Computed properties of Ca3Ag3SbP2 (P-62m)

This crystal was modelled from CaAgP (P-62m) by replacing 33.3% of the P by As in an ordered pattern, then rearranging the As and P atoms into a pattern of space group P-62m, then replacing As by Sb.

Method
r2SCAN: meta-GGA DFT (our DFT code), gave the structure
PBEsol: plane-wave DFT (our DFT code), relaxed for itself
PET-MAD-S 1.6: machine-learned potential, relaxed for itself
r2SCAN+D3(BJ): meta-GGA DFT (our DFT code), relaxed for itself

Computing times, on virtual CPUs of a shared Intel Xeon (Granite Rapids) server
Method | k-points | One run
r2SCAN (our DFT code) | 3×3×3 | 70 s on 1 CPU
PBEsol (our DFT code) | 3×3×3 | 43 s on 1 CPU
r2SCAN+D3(BJ) (our DFT code) | 3×3×3 | 95 s on 2 CPUs
HSE06 (VASP) | 2×2×1 | not given
PET-MAD-S 1.6 | n/a | under 1 s on 1 CPU
One run is the wall time to compute the 18-atom cell from scratch, at fixed geometry with those k-points, plus any analysis of its bands, orbitals and charges, which differs between methods.

The formation energy's elemental references include orthorhombic P.

Structure
The crystal is hexagonal (P-62m). Its primitive cell in POSCAR format:
Ca3Ag3SbP2
1.0
7.2202 0 0
-3.6101 6.2529 0
0 0 8.6234
P Sb Ca Ag
4 2 6 6
Direct
0 0 0.264
0 0 0.736
0.3333 0.6667 0.5
0.6667 0.3333 0.5
0.3333 0.6667 0
0.6667 0.3333 0
0.5969 0 0.2656
0.5969 0 0.7344
0.4031 0.4031 0.2656
0.4031 0.4031 0.7344
0 0.5969 0.2656
0 0.5969 0.7344
0.2335 0 0
0.2553 0 0.5
0.7665 0.7665 0
0.7447 0.7447 0.5
0 0.2335 0
0 0.2553 0.5

Stability
At 0 K, r2SCAN finds no imaginary vibration at the zone centre.

Properties
Property | r2SCAN | PBEsol | PET-MAD-S 1.6 | r2SCAN+D3(BJ)
Formation energy (eV/atom) | −0.828 | −0.761 | −0.831 | −0.852
Volume per atom (Å³) | 21.63 | 20.76 | 21.61 | 21.11
Bulk modulus (GPa) | n/a | 70 | 61 | n/a
Shear modulus (GPa) | n/a | 40 | 36 | n/a
Debye temperature from elasticity (K) | n/a | 324 | 307 | n/a

It has no band gap in r2SCAN.